Relaxed structures: CsKGe2Br6

A uniaxial stress strained CsKGe2Br6 along [100]. Positive strain is tensile. Indices refer to the conventional cell of the ordered crystal (Pm). The atoms and the rest of the lattice relaxed, so that the only stress is the imposed one.

CsKGe2Br6 (Pm), relaxed in r2SCAN+D3(BJ) (VASP):
{"group": "Pm", "cell": {"a": 6.134, "b": 7.429, "c": 7.995, "beta": 106.31}, "sites": [["Br", "1a", 0.3311, 0, 0.8411], ["Br", "1b", 0.6588, 0.5, 0.121], ["Br", "2c", 0.1915, 0.2557, 0.3309], ["Br", "2c", 0.8089, 0.2566, 0.6897], ["Cs", "1a", 0.6773, 0, 0.2879], ["Ge", "1a", 0.9502, 0, 0.8914], ["Ge", "1b", 0.0637, 0.5, 0.1125], ["K", "1b", 0.3181, 0.5, 0.705]]}

CsKGe2Br6 (Pm), -1% uniaxial strain along [100], relaxed in r2SCAN (VASP):
{"group": "Pm", "cell": {"a": 6.137, "b": 7.524, "c": 8.216, "beta": 106.43}, "sites": [["Br", "1a", 0.3334, 0, 0.8491], ["Br", "1b", 0.6576, 0.5, 0.1153], ["Br", "2c", 0.1886, 0.2585, 0.3299], ["Br", "2c", 0.8114, 0.2538, 0.6895], ["Cs", "1a", 0.6759, 0, 0.2904], ["Ge", "1a", 0.9468, 0, 0.8873], ["Ge", "1b", 0.0656, 0.5, 0.1164], ["K", "1b", 0.3206, 0.5, 0.7025]]}

CsKGe2Br6 (Pm), -1% uniaxial strain along [100], relaxed in PBEsol (GPAW):
{"group": "Pm", "cell": {"a": 6.0, "b": 7.617, "c": 7.92, "beta": 107.98}, "sites": [["Br", "1a", 0.3536, 0, 0.8609], ["Br", "1b", 0.631, 0.5, 0.1062], ["Br", "2c", 0.1819, 0.2557, 0.3052], ["Br", "2c", 0.8217, 0.2579, 0.7127], ["Cs", "1a", 0.6888, 0, 0.3152], ["Ge", "1a", 0.9728, 0, 0.9209], ["Ge", "1b", 0.0351, 0.5, 0.0795], ["K", "1b", 0.3114, 0.5, 0.6815]]}

CsKGe2Br6 (Pm), -1% uniaxial strain along [100], relaxed in r2SCAN+D3(BJ) (VASP):
{"group": "Pm", "cell": {"a": 6.074, "b": 7.449, "c": 8.009, "beta": 106.1}, "sites": [["Br", "1a", 0.3338, 0, 0.8424], ["Br", "1b", 0.6559, 0.5, 0.1199], ["Br", "2c", 0.1915, 0.2566, 0.3307], ["Br", "2c", 0.8091, 0.2563, 0.6898], ["Cs", "1a", 0.6775, 0, 0.2887], ["Ge", "1a", 0.9487, 0, 0.8912], ["Ge", "1b", 0.0651, 0.5, 0.1124], ["K", "1b", 0.3178, 0.5, 0.7044]]}

CsKGe2Br6 (Pm), -2% uniaxial strain along [100], relaxed in r2SCAN (VASP):
{"group": "Pm", "cell": {"a": 6.075, "b": 7.551, "c": 8.237, "beta": 106.26}, "sites": [["Br", "1a", 0.3372, 0, 0.8506], ["Br", "1b", 0.6537, 0.5, 0.1138], ["Br", "2c", 0.1881, 0.2596, 0.3297], ["Br", "2c", 0.8123, 0.2533, 0.6899], ["Cs", "1a", 0.6756, 0, 0.2915], ["Ge", "1a", 0.9462, 0, 0.8872], ["Ge", "1b", 0.0662, 0.5, 0.1163], ["K", "1b", 0.3203, 0.5, 0.7014]]}

CsKGe2Br6 (Pm), -2% uniaxial strain along [100], relaxed in PBEsol (GPAW):
{"group": "Pm", "cell": {"a": 5.939, "b": 7.644, "c": 7.938, "beta": 107.85}, "sites": [["Br", "1a", 0.3573, 0, 0.863], ["Br", "1b", 0.627, 0.5, 0.1042], ["Br", "2c", 0.1818, 0.2568, 0.3046], ["Br", "2c", 0.8222, 0.2573, 0.7133], ["Cs", "1a", 0.6893, 0, 0.3164], ["Ge", "1a", 0.9712, 0, 0.9208], ["Ge", "1b", 0.0364, 0.5, 0.0792], ["K", "1b", 0.3108, 0.5, 0.6805]]}

CsKGe2Br6 (Pm), -2% uniaxial strain along [100], relaxed in r2SCAN+D3(BJ) (VASP):
{"group": "Pm", "cell": {"a": 6.012, "b": 7.473, "c": 8.024, "beta": 105.82}, "sites": [["Br", "1a", 0.3371, 0, 0.8444], ["Br", "1b", 0.6527, 0.5, 0.1182], ["Br", "2c", 0.1908, 0.2578, 0.3306], ["Br", "2c", 0.8101, 0.2559, 0.6898], ["Cs", "1a", 0.6766, 0, 0.2898], ["Ge", "1a", 0.9469, 0, 0.8909], ["Ge", "1b", 0.0662, 0.5, 0.1124], ["K", "1b", 0.3189, 0.5, 0.7036]]}

CsKGe2Br6 (Pm), -3% uniaxial strain along [100], relaxed in r2SCAN (VASP):
{"group": "Pm", "cell": {"a": 6.013, "b": 7.578, "c": 8.258, "beta": 106.09}, "sites": [["Br", "1a", 0.3405, 0, 0.8527], ["Br", "1b", 0.6505, 0.5, 0.1118], ["Br", "2c", 0.1881, 0.2609, 0.3294], ["Br", "2c", 0.8126, 0.2527, 0.6901], ["Cs", "1a", 0.676, 0, 0.2926], ["Ge", "1a", 0.9447, 0, 0.8872], ["Ge", "1b", 0.0675, 0.5, 0.1161], ["K", "1b", 0.3193, 0.5, 0.7006]]}

CsKGe2Br6 (Pm), -3% uniaxial strain along [100], relaxed in PBEsol (GPAW):
{"group": "Pm", "cell": {"a": 5.878, "b": 7.697, "c": 7.986, "beta": 107.93}, "sites": [["Br", "1a", 0.3657, 0, 0.8707], ["Br", "1b", 0.6186, 0.5, 0.097], ["Br", "2c", 0.1775, 0.2579, 0.301], ["Br", "2c", 0.8269, 0.2568, 0.7162], ["Cs", "1a", 0.6892, 0, 0.3233], ["Ge", "1a", 0.9733, 0, 0.9239], ["Ge", "1b", 0.0335, 0.5, 0.0754], ["K", "1b", 0.311, 0.5, 0.6752]]}

CsKGe2Br6 (Pm), -3% uniaxial strain along [100], relaxed in r2SCAN+D3(BJ) (VASP):
{"group": "Pm", "cell": {"a": 5.951, "b": 7.496, "c": 8.047, "beta": 105.64}, "sites": [["Br", "1a", 0.3404, 0, 0.846], ["Br", "1b", 0.6495, 0.5, 0.1166], ["Br", "2c", 0.1907, 0.2589, 0.3304], ["Br", "2c", 0.8104, 0.2554, 0.69], ["Cs", "1a", 0.677, 0, 0.2904], ["Ge", "1a", 0.9454, 0, 0.8908], ["Ge", "1b", 0.0677, 0.5, 0.1123], ["K", "1b", 0.3177, 0.5, 0.703]]}

CsKGe2Br6 (Pm), -3% uniaxial strain along [100], other dimensions held, relaxed in r2SCAN (VASP):
{"group": "Pm", "cell": {"a": 6.013, "b": 7.504, "c": 8.173, "beta": 106.18}, "sites": [["Br", "1a", 0.34, 0, 0.8475], ["Br", "1b", 0.6502, 0.5, 0.1146], ["Br", "2c", 0.1894, 0.259, 0.3309], ["Br", "2c", 0.8114, 0.2544, 0.6897], ["Cs", "1a", 0.6756, 0, 0.2902], ["Ge", "1a", 0.9474, 0, 0.8885], ["Ge", "1b", 0.0664, 0.5, 0.1157], ["K", "1b", 0.3188, 0.5, 0.7023]]}

CsKGe2Br6 (Pm), -3% uniaxial strain along [100], other dimensions held, relaxed in PBEsol (GPAW):
{"group": "Pm", "cell": {"a": 5.878, "b": 7.589, "c": 7.877, "beta": 107.6}, "sites": [["Br", "1a", 0.3595, 0, 0.8624], ["Br", "1b", 0.6246, 0.5, 0.1046], ["Br", "2c", 0.1826, 0.256, 0.305], ["Br", "2c", 0.8217, 0.2588, 0.7129], ["Cs", "1a", 0.6895, 0, 0.3174], ["Ge", "1a", 0.9704, 0, 0.9227], ["Ge", "1b", 0.0371, 0.5, 0.0771], ["K", "1b", 0.3103, 0.5, 0.68]]}

CsKGe2Br6 (Pm), -3% uniaxial strain along [100], other dimensions held, relaxed in r2SCAN+D3(BJ) (VASP):
{"group": "Pm", "cell": {"a": 5.951, "b": 7.431, "c": 7.972, "beta": 105.79}, "sites": [["Br", "1a", 0.3393, 0, 0.8421], ["Br", "1b", 0.6503, 0.5, 0.1188], ["Br", "2c", 0.1926, 0.2574, 0.3316], ["Br", "2c", 0.8086, 0.257, 0.6896], ["Cs", "1a", 0.6776, 0, 0.2888], ["Ge", "1a", 0.947, 0, 0.8919], ["Ge", "1b", 0.0675, 0.5, 0.1115], ["K", "1b", 0.316, 0.5, 0.7046]]}
